Relaxed structures: AlB3N4

In AlB3N4, every Al atom was replaced by Sc, In or Sb. Each began in the structure of AlB3N4, and the atoms and the lattice relaxed within its symmetry.

AlB3N4 (P-6m2), unstable to distortion according to a learned potential, relaxed in LDA (SIESTA):
{"group": "P-6m2", "cell": {"a": 2.688, "c": 12.72}, "sites": [["Al", "1a", 0, 0, 0], ["B", "1b", 0, 0, 0.5], ["B", "2g", 0, 0, 0.2527], ["N", "1c", "1/3", "2/3", 0], ["N", "1d", "1/3", "2/3", 0.5], ["N", "2i", "2/3", "1/3", 0.2528]]}

ScB3N4 (P-6m2), unstable to distortion according to a learned potential, relaxed in LDA (SIESTA):
{"group": "P-6m2", "cell": {"a": 2.838, "c": 11.414}, "sites": [["B", "1b", 0, 0, 0.5], ["B", "2g", 0, 0, 0.256], ["N", "1c", "1/3", "2/3", 0], ["N", "1d", "1/3", "2/3", 0.5], ["N", "2i", "2/3", "1/3", 0.2501], ["Sc", "1a", 0, 0, 0]]}

InB3N4 (P-6m2), unstable to distortion according to a learned potential, relaxed in LDA (SIESTA):
{"group": "P-6m2", "cell": {"a": 2.936, "c": 12.344}, "sites": [["B", "1b", 0, 0, 0.5], ["B", "2g", 0, 0, 0.2625], ["In", "1a", 0, 0, 0], ["N", "1c", "1/3", "2/3", 0], ["N", "1d", "1/3", "2/3", 0.5], ["N", "2i", "2/3", "1/3", 0.26]]}

SbB3N4 (P-6m2), unstable to distortion according to a learned potential, relaxed in LDA (SIESTA):
{"group": "P-6m2", "cell": {"a": 2.984, "c": 11.028}, "sites": [["B", "1b", 0, 0, 0.5], ["B", "2g", 0, 0, 0.2248], ["N", "1c", "1/3", "2/3", 0], ["N", "1d", "1/3", "2/3", 0.5], ["N", "2i", "2/3", "1/3", 0.2317], ["Sb", "1a", 0, 0, 0]]}

SbB3N4 (P-6m2), held on the lattice of AlB3N4, relaxed in LDA (SIESTA):
{"group": "P-6m2", "cell": {"a": 2.688, "c": 12.719}, "sites": [["B", "1b", 0, 0, 0.5], ["B", "2g", 0, 0, 0.2019], ["N", "1c", "1/3", "2/3", 0], ["N", "1d", "1/3", "2/3", 0.5], ["N", "2i", "2/3", "1/3", 0.208], ["Sb", "1a", 0, 0, 0]]}
